Trigonal RbHgScF6 from first principles

RbHgScF6 was modelled from RbHgGaF6 (P312) by replacing Ga by Sc.

The geometry is from HSE06 (our DFT code, 420 eV cutoff) under symmetry constraints. Values from r2SCAN (our DFT code), the hybrid HISS+SOC (our DFT code) and the machine-learned potential SevenNet-0 follow a separate relaxation.

Computing times, on virtual CPUs of a shared AMD EPYC server
Method | k-points | One run
HSE06 (our DFT code) | 5×5×4 | 1.7 min on 2 CPUs
r2SCAN (our DFT code) | 5×5×4 | 51 s on 1 CPU
SCAN (VASP) | 5×5×4 | not given
HISS+SOC (our DFT code) | 3×3×3 | 5.7 min on 2 CPUs
SevenNet-0 | n/a | under 1 s on 1 CPU
One run is the wall time to compute the 9-atom cell from scratch, at fixed geometry with those k-points, plus any analysis of its bands, orbitals and charges, which differs between methods. Semilocal runs correct the energies, forces and stresses of HISS+SOC (our DFT code) for a coarse k-mesh, and a single run's time leaves them out.

HISS is a doubly range-separated hybrid on PBE, with exact exchange only at middle range.

data_RbHgScF6
_symmetry_space_group_name_H-M 'P312'
_symmetry_Int_Tables_number 149
_cell_length_a 5.926
_cell_length_b 5.926
_cell_length_c 5.831
_cell_angle_alpha 90
_cell_angle_beta 90
_cell_angle_gamma 120
loop_
_atom_site_label
_atom_site_fract_x
_atom_site_fract_y
_atom_site_fract_z
F1 0.6376 0.0353 0.3072
Sc1 0.6667 0.3333 0.5
Rb1 0 0 0
Hg1 0.3333 0.6667 0.5

Rb has 6 F at 2.88 Å; Sc has 6 F at 2.03 Å; Hg has 6 F at 2.31 Å.

At 0 K, HSE06 finds no imaginary vibration at the zone centre.

Band gap (eV): HSE06 gives 5.41, r2SCAN gives 4.01, HISS+SOC gives 6.25
Formation energy (eV/atom): HSE06 gives −3.014, r2SCAN gives −3.088, SevenNet-0 gives −2.853
Volume per atom (Å³): HSE06 gives 19.70, r2SCAN gives 19.22, HISS+SOC gives 19.46, SevenNet-0 gives 20.24
Bulk modulus (GPa): HISS+SOC gives 27, SevenNet-0 gives 24
Harmonic-mean electron mass (m_e): r2SCAN gives 0.922, HISS+SOC gives 0.860
Harmonic-mean hole mass (m_e): HISS+SOC gives 6.23
Shear modulus (GPa): HISS+SOC gives 10, SevenNet-0 gives 9
Debye temperature from elasticity (K): HISS+SOC gives 193, SevenNet-0 gives 183

In HSE06 the gap is nearly direct.